Crystal record: TaIrCoNi (Pmmm)

This crystal was derived from NbRuCoNi (Pmmm; itself made from NbCo3 by substitution) by replacing Ru by Ir, then replacing Nb by Ta.

The geometry is from PBEsol (VASP, 450 eV cutoff) under symmetry constraints. Values from the machine-learned potential SevenNet-l3i5, TPSS (VASP) and LDA (GPAW) follow a separate relaxation.

Computing times, on virtual CPUs of a shared server
Method | k-points | One run
PBEsol (VASP) | 9×10×9 | not given
LDA (GPAW) | 9×10×9 | 2.9 min on 8 CPUs
TPSS (VASP) | 9×10×9 | not given
SevenNet-l3i5 | n/a | under 1 s on 1 CPU
One run is the wall time to compute the 4-atom cell from scratch, at fixed geometry with those k-points, plus any analysis of its bands, orbitals and charges, which differs between methods.

The density of states is a broadened average over interpolated bands, and can be 20% or more from the value at the Fermi level itself. The Fermi velocity is from interpolated bands, which at times puts it 10 to 20% too low. Bulk TaIrCoNi was computed with parallel spins. At its relaxed geometry under PBEsol, the lower of two antiparallel starts ends about 20 meV per magnetic atom higher, and no other order was tried.

The crystal is orthorhombic, Pmmm (No. 47), with a = 3.671 Å, b = 3.692 Å, c = 3.784 Å. Its sites are Co 1f (1/2, 1/2, 0); Ni 1g (0, 1/2, 1/2); Ta 1a (0, 0, 0); Ir 1d (1/2, 0, 1/2).

Property | Method and value
Formation energy (eV/atom) | PBEsol gives −0.443, SevenNet-l3i5 gives −0.403, TPSS gives −0.425, LDA gives −0.463
Spin moment per atom (μB) | PBEsol gives 0.15, TPSS gives 0.19, LDA gives 0.09
Volume per atom (Å³) | PBEsol gives 12.82, SevenNet-l3i5 gives 13.30, TPSS gives 13.04, LDA gives 12.49
Bulk modulus (GPa) | SevenNet-l3i5 gives 250
Density of states at E_F (states/eV per atom) | PBEsol gives 0.65, TPSS gives 0.48, LDA gives 0.79
Highest phonon at Γ (cm⁻¹) | PBEsol gives 257, SevenNet-l3i5 gives 227
Mean Fermi velocity (10⁵ m/s) | PBEsol gives 2.8, TPSS gives 3.2, LDA gives 2.5

It has no band gap in PBEsol, and the states at the Fermi level are mainly Co d, Ni d and Ir d.

At 0 K, PBEsol finds no imaginary vibration at the zone centre.